Computed properties of BiNiO3 (Pnma)

The starting structure is that of BiMnO3 (Pnma), with Mn replaced by Ni.

How was it computed?
LDA: plane-wave DFT (VASP), gave the structure
CHGNet 0.3.0: machine-learned potential, relaxed for itself

Computing times, on virtual CPUs of a shared server
Method | k-points | One run
LDA (VASP) | 6×4×6 | 3.7 min on 8 CPUs
CHGNet 0.3.0 | n/a | under 1 s on 1 CPU
One run is the wall time to compute the 20-atom cell from scratch, at fixed geometry with those k-points, plus any analysis of its bands, orbitals and charges, which differs between methods.

A machine-learned potential finds that this structure, once disturbed, distorts and gains at least 15 meV per atom. The properties listed below are for a state with no moment on Ni. The density of states is a broadened average over interpolated bands, and can be 20% or more from the value at the Fermi level itself.

Where are the atoms?
data_BiNiO3
_symmetry_space_group_name_H-M 'Pnma'
_symmetry_Int_Tables_number 62
_cell_length_a 5.427
_cell_length_b 7.452
_cell_length_c 5.284
_cell_angle_alpha 90
_cell_angle_beta 90
_cell_angle_gamma 90
loop_
_atom_site_label
_atom_site_fract_x
_atom_site_fract_y
_atom_site_fract_z
O1 0.0196 0.75 0.4216
O2 0.2912 0.0373 0.2939
Ni1 0 0 0.5
Bi1 0.0536 0.25 0.0082

What is known of its stability?
At 0 K, CHGNet 0.3.0 finds it unstable, with imaginary vibration at the zone centre (down to 92i cm⁻¹).

What does the calculation predict?
Property | Method and value
Formation energy (eV/atom) | LDA gives −1.326
Volume per atom (Å³) | LDA gives 10.69, CHGNet 0.3.0 gives 11.88
Bulk modulus (GPa) | CHGNet 0.3.0 gives 83
Density of states within 0.4 eV of E_F (states/eV per atom) | LDA gives 0.46

It has no band gap in LDA, and the states at the Fermi level are mainly Ni d and O p.

What has been measured?
A sample of this composition has been made, with a cell that fits P-1 (quoted by Ishiwata et al., 2005).